Relaxed structures: Ba3V2O8

Biaxial strain was applied to Ba3V2O8 in the (0001) plane. Positive strain is tensile. The atoms and the rest of the lattice relaxed, so that the only stress is the imposed one.

Ba3V2O8 (R-3m), relaxed in BLYP (VASP):
{"group": "R-3m", "cell": {"a": 5.957, "c": 21.615}, "sites": [["Ba", "3a", 0, 0, 0], ["Ba", "6c", 0, 0, 0.2055], ["O", "6c", 0, 0, 0.3272], ["O", "18h", 0.0138, 0.5069, 0.233], ["V", "6c", 0, 0, 0.4069]]}

Ba3V2O8 (R-3m), relaxed in TM (VASP):
{"group": "R-3m", "cell": {"a": 5.749, "c": 21.376}, "sites": [["Ba", "3a", 0, 0, 0], ["Ba", "6c", 0, 0, 0.2049], ["O", "6c", 0, 0, 0.3267], ["O", "18h", 0.0074, 0.5037, 0.2319], ["V", "6c", 0, 0, 0.4069]]}

Ba3V2O8 (R-3m), -0.5% biaxial strain in the (0001) plane, relaxed in r2SCAN (our DFT code):
{"group": "R-3m", "cell": {"a": 5.761, "c": 21.419}, "sites": [["Ba", "3a", 0, 0, 0], ["Ba", "6c", 0, 0, 0.2053], ["O", "6c", 0, 0, 0.3277], ["O", "18h", 0.0103, 0.5052, 0.2324], ["V", "6c", 0, 0, 0.4071]]}

Ba3V2O8 (R-3m), -0.5% biaxial strain in the (0001) plane, relaxed in PBEsol (our DFT code):
{"group": "R-3m", "cell": {"a": 5.707, "c": 21.237}, "sites": [["Ba", "3a", 0, 0, 0], ["Ba", "6c", 0, 0, 0.2052], ["O", "6c", 0, 0, 0.327], ["O", "18h", 0.0074, 0.5037, 0.2321], ["V", "6c", 0, 0, 0.407]]}

Ba3V2O8 (R-3m), -0.5% biaxial strain in the (0001) plane, relaxed in BLYP (VASP):
{"group": "R-3m", "cell": {"a": 5.928, "c": 21.691}, "sites": [["Ba", "3a", 0, 0, 0], ["Ba", "6c", 0, 0, 0.2057], ["O", "6c", 0, 0, 0.3273], ["O", "18h", 0.0128, 0.5064, 0.233], ["V", "6c", 0, 0, 0.4068]]}

Ba3V2O8 (R-3m), -0.5% biaxial strain in the (0001) plane, relaxed in r2SCAN+SOC (our DFT code):
{"group": "R-3m", "cell": {"a": 5.761, "c": 21.421}, "sites": [["Ba", "3a", 0, 0, 0], ["Ba", "6c", 0, 0, 0.2053], ["O", "6c", 0, 0, 0.3277], ["O", "18h", 0.0104, 0.5052, 0.2324], ["V", "6c", 0, 0, 0.407]]}

Ba3V2O8 (R-3m), -0.5% biaxial strain in the (0001) plane, relaxed in TM (VASP):
{"group": "R-3m", "cell": {"a": 5.722, "c": 21.453}, "sites": [["Ba", "3a", 0, 0, 0], ["Ba", "6c", 0, 0, 0.205], ["O", "6c", 0, 0, 0.3266], ["O", "18h", 0.0067, 0.5033, 0.2321], ["V", "6c", 0, 0, 0.4066]]}

Ba3V2O8 (R-3m), -0.5% biaxial strain in the (0001) plane, relaxed in HSE06 (our DFT code):
{"group": "R-3m", "cell": {"a": 5.777, "c": 21.328}, "sites": [["Ba", "3a", 0, 0, 0], ["Ba", "6c", 0, 0, 0.2054], ["O", "6c", 0, 0, 0.328], ["O", "18h", 0.0128, 0.5064, 0.2328], ["V", "6c", 0, 0, 0.4069]]}

Ba3V2O8 (R-3m), -1% biaxial strain in the (0001) plane, relaxed in r2SCAN (our DFT code):
{"group": "R-3m", "cell": {"a": 5.732, "c": 21.494}, "sites": [["Ba", "3a", 0, 0, 0], ["Ba", "6c", 0, 0, 0.2054], ["O", "6c", 0, 0, 0.3278], ["O", "18h", 0.0094, 0.5047, 0.2324], ["V", "6c", 0, 0, 0.4069]]}

Ba3V2O8 (R-3m), -1% biaxial strain in the (0001) plane, relaxed in BLYP (VASP):
{"group": "R-3m", "cell": {"a": 5.898, "c": 21.768}, "sites": [["Ba", "3a", 0, 0, 0], ["Ba", "6c", 0, 0, 0.206], ["O", "6c", 0, 0, 0.3275], ["O", "18h", 0.0118, 0.5059, 0.233], ["V", "6c", 0, 0, 0.4067]]}

Ba3V2O8 (R-3m), -1% biaxial strain in the (0001) plane, relaxed in r2SCAN+SOC (our DFT code):
{"group": "R-3m", "cell": {"a": 5.732, "c": 21.496}, "sites": [["Ba", "3a", 0, 0, 0], ["Ba", "6c", 0, 0, 0.2055], ["O", "6c", 0, 0, 0.3278], ["O", "18h", 0.0094, 0.5047, 0.2324], ["V", "6c", 0, 0, 0.4069]]}

Ba3V2O8 (R-3m), -1% biaxial strain in the (0001) plane, relaxed in TM (VASP):
{"group": "R-3m", "cell": {"a": 5.693, "c": 21.534}, "sites": [["Ba", "3a", 0, 0, 0], ["Ba", "6c", 0, 0, 0.2051], ["O", "6c", 0, 0, 0.3266], ["O", "18h", 0.0058, 0.5029, 0.2321], ["V", "6c", 0, 0, 0.4064]]}

Ba3V2O8 (R-3m), -1.5% biaxial strain in the (0001) plane, relaxed in r2SCAN (our DFT code):
{"group": "R-3m", "cell": {"a": 5.703, "c": 21.571}, "sites": [["Ba", "3a", 0, 0, 0], ["Ba", "6c", 0, 0, 0.2056], ["O", "6c", 0, 0, 0.3279], ["O", "18h", 0.0084, 0.5042, 0.2324], ["V", "6c", 0, 0, 0.4068]]}

Ba3V2O8 (R-3m), -1.5% biaxial strain in the (0001) plane, relaxed in PBEsol (our DFT code):
{"group": "R-3m", "cell": {"a": 5.65, "c": 21.39}, "sites": [["Ba", "3a", 0, 0, 0], ["Ba", "6c", 0, 0, 0.2055], ["O", "6c", 0, 0, 0.3272], ["O", "18h", 0.0056, 0.5028, 0.2321], ["V", "6c", 0, 0, 0.4067]]}

Ba3V2O8 (R-3m), -1.5% biaxial strain in the (0001) plane, relaxed in BLYP (VASP):
{"group": "R-3m", "cell": {"a": 5.868, "c": 21.846}, "sites": [["Ba", "3a", 0, 0, 0], ["Ba", "6c", 0, 0, 0.2061], ["O", "6c", 0, 0, 0.3276], ["O", "18h", 0.0108, 0.5054, 0.2329], ["V", "6c", 0, 0, 0.4066]]}

Ba3V2O8 (R-3m), -1.5% biaxial strain in the (0001) plane, relaxed in r2SCAN+SOC (our DFT code):
{"group": "R-3m", "cell": {"a": 5.703, "c": 21.572}, "sites": [["Ba", "3a", 0, 0, 0], ["Ba", "6c", 0, 0, 0.2056], ["O", "6c", 0, 0, 0.3279], ["O", "18h", 0.0085, 0.5042, 0.2324], ["V", "6c", 0, 0, 0.4068]]}

Ba3V2O8 (R-3m), -1.5% biaxial strain in the (0001) plane, relaxed in TM (VASP):
{"group": "R-3m", "cell": {"a": 5.665, "c": 21.608}, "sites": [["Ba", "3a", 0, 0, 0], ["Ba", "6c", 0, 0, 0.2053], ["O", "6c", 0, 0, 0.3268], ["O", "18h", 0.0048, 0.5024, 0.232], ["V", "6c", 0, 0, 0.4064]]}

Ba3V2O8 (R-3m), -1.5% biaxial strain in the (0001) plane, relaxed in HSE06 (our DFT code):
{"group": "R-3m", "cell": {"a": 5.719, "c": 21.478}, "sites": [["Ba", "3a", 0, 0, 0], ["Ba", "6c", 0, 0, 0.2057], ["O", "6c", 0, 0, 0.3282], ["O", "18h", 0.0108, 0.5054, 0.2328], ["V", "6c", 0, 0, 0.4067]]}

Ba3V2O8 (R-3m), -1.5% biaxial strain in the (0001) plane, other dimensions held, relaxed in r2SCAN (our DFT code):
{"group": "R-3m", "cell": {"a": 5.703, "c": 21.346}, "sites": [["Ba", "3a", 0, 0, 0], ["Ba", "6c", 0, 0, 0.2052], ["O", "6c", 0, 0, 0.3274], ["O", "18h", 0.0083, 0.5042, 0.2322], ["V", "6c", 0, 0, 0.407]]}

Ba3V2O8 (R-3m), -1.5% biaxial strain in the (0001) plane, other dimensions held, relaxed in PBEsol (our DFT code):
{"group": "R-3m", "cell": {"a": 5.65, "c": 21.159}, "sites": [["Ba", "3a", 0, 0, 0], ["Ba", "6c", 0, 0, 0.205], ["O", "6c", 0, 0, 0.3267], ["O", "18h", 0.0054, 0.5027, 0.2319], ["V", "6c", 0, 0, 0.4069]]}

Ba3V2O8 (R-3m), -1.5% biaxial strain in the (0001) plane, other dimensions held, relaxed in BLYP (VASP):
{"group": "R-3m", "cell": {"a": 5.868, "c": 21.617}, "sites": [["Ba", "3a", 0, 0, 0], ["Ba", "6c", 0, 0, 0.2055], ["O", "6c", 0, 0, 0.3272], ["O", "18h", 0.0107, 0.5054, 0.2327], ["V", "6c", 0, 0, 0.4069]]}

Ba3V2O8 (R-3m), -1.5% biaxial strain in the (0001) plane, other dimensions held, relaxed in r2SCAN+SOC (our DFT code):
{"group": "R-3m", "cell": {"a": 5.703, "c": 21.348}, "sites": [["Ba", "3a", 0, 0, 0], ["Ba", "6c", 0, 0, 0.2052], ["O", "6c", 0, 0, 0.3274], ["O", "18h", 0.0083, 0.5042, 0.2322], ["V", "6c", 0, 0, 0.407]]}

Ba3V2O8 (R-3m), -1.5% biaxial strain in the (0001) plane, other dimensions held, relaxed in HSE06 (our DFT code):
{"group": "R-3m", "cell": {"a": 5.719, "c": 21.255}, "sites": [["Ba", "3a", 0, 0, 0], ["Ba", "6c", 0, 0, 0.2052], ["O", "6c", 0, 0, 0.3277], ["O", "18h", 0.0107, 0.5053, 0.2325], ["V", "6c", 0, 0, 0.4069]]}
